Relaxed structures: CoIr7

In CoIr7, every Ir atom was replaced by Ni, Ru or Rh. Each began in the structure of CoIr7, and the atoms and the lattice relaxed within its symmetry.

CoIr7 (Fm-3m), spin-polarized, relaxed in TM (VASP):
{"group": "Fm-3m", "cell": {"a": 7.614}, "sites": [["Co", "4a", 0, 0, 0], ["Ir", "4b", 0, 0, 0.5], ["Ir", "24d", 0, 0.25, 0.25]]}

CoIr7 (Fm-3m), spin-polarized, relaxed in HISS (our DFT code):
{"group": "Fm-3m", "cell": {"a": 7.603}, "sites": [["Co", "4a", 0, 0, 0], ["Ir", "4b", 0, 0, 0.5], ["Ir", "24d", 0, 0.25, 0.25]]}

CoNi7 (Fm-3m), spin-polarized, relaxed in HSE06 (our DFT code):
{"group": "Fm-3m", "cell": {"a": 7.051}, "sites": [["Co", "4a", 0, 0, 0], ["Ni", "4b", 0, 0, 0.5], ["Ni", "24d", 0, 0.25, 0.25]]}

CoNi7 (Fm-3m), spin-polarized, relaxed in HISS (our DFT code):
{"group": "Fm-3m", "cell": {"a": 7.121}, "sites": [["Co", "4a", 0, 0, 0], ["Ni", "4b", 0, 0, 0.5], ["Ni", "24d", 0, 0.25, 0.25]]}

CoRu7 (Fm-3m), relaxed in TM (VASP):
{"group": "Fm-3m", "cell": {"a": 7.502}, "sites": [["Co", "4a", 0, 0, 0], ["Ru", "4b", 0, 0, 0.5], ["Ru", "24d", 0, 0.25, 0.25]]}

CoRh7 (Fm-3m), spin-polarized, not the ground state, relaxed in LDA (VASP) (doubtful):
{"group": "Fm-3m", "cell": {"a": 7.436}, "sites": [["Co", "4a", 0, 0, 0], ["Rh", "4b", 0, 0, 0.5], ["Rh", "24d", 0, 0.25, 0.25]]}

CoRh7 (Fm-3m), spin-polarized, not the ground state, relaxed in TM (VASP):
{"group": "Fm-3m", "cell": {"a": 7.556}, "sites": [["Co", "4a", 0, 0, 0], ["Rh", "4b", 0, 0, 0.5], ["Rh", "24d", 0, 0.25, 0.25]]}

CoNi7 (Fm-3m), held on the lattice of CoIr7, spin-polarized, relaxed in r2SCAN (our DFT code):
{"group": "Fm-3m", "cell": {"a": 7.641}, "sites": [["Co", "4a", 0, 0, 0], ["Ni", "4b", 0, 0, 0.5], ["Ni", "24d", 0, 0.25, 0.25]]}

CoNi7 (Fm-3m), held on the lattice of CoIr7, spin-polarized, relaxed in PBEsol (our DFT code):
{"group": "Fm-3m", "cell": {"a": 7.596}, "sites": [["Co", "4a", 0, 0, 0], ["Ni", "4b", 0, 0, 0.5], ["Ni", "24d", 0, 0.25, 0.25]]}

CoNi7 (Fm-3m), held on the lattice of CoIr7, spin-polarized, relaxed in LDA (VASP):
{"group": "Fm-3m", "cell": {"a": 7.568}, "sites": [["Co", "4a", 0, 0, 0], ["Ni", "4b", 0, 0, 0.5], ["Ni", "24d", 0, 0.25, 0.25]]}

CoNi7 (Fm-3m), held on the lattice of CoIr7, spin-polarized, relaxed in TM (VASP):
{"group": "Fm-3m", "cell": {"a": 7.614}, "sites": [["Co", "4a", 0, 0, 0], ["Ni", "4b", 0, 0, 0.5], ["Ni", "24d", 0, 0.25, 0.25]]}

CoNi7 (Fm-3m), held on the lattice of CoIr7, spin-polarized, relaxed in HSE06 (our DFT code):
{"group": "Fm-3m", "cell": {"a": 7.626}, "sites": [["Co", "4a", 0, 0, 0], ["Ni", "4b", 0, 0, 0.5], ["Ni", "24d", 0, 0.25, 0.25]]}

CoNi7 (Fm-3m), held on the lattice of CoIr7, spin-polarized, relaxed in HISS (our DFT code) (doubtful):
{"group": "Fm-3m", "cell": {"a": 7.603}, "sites": [["Co", "4a", 0, 0, 0], ["Ni", "4b", 0, 0, 0.5], ["Ni", "24d", 0, 0.25, 0.25]]}
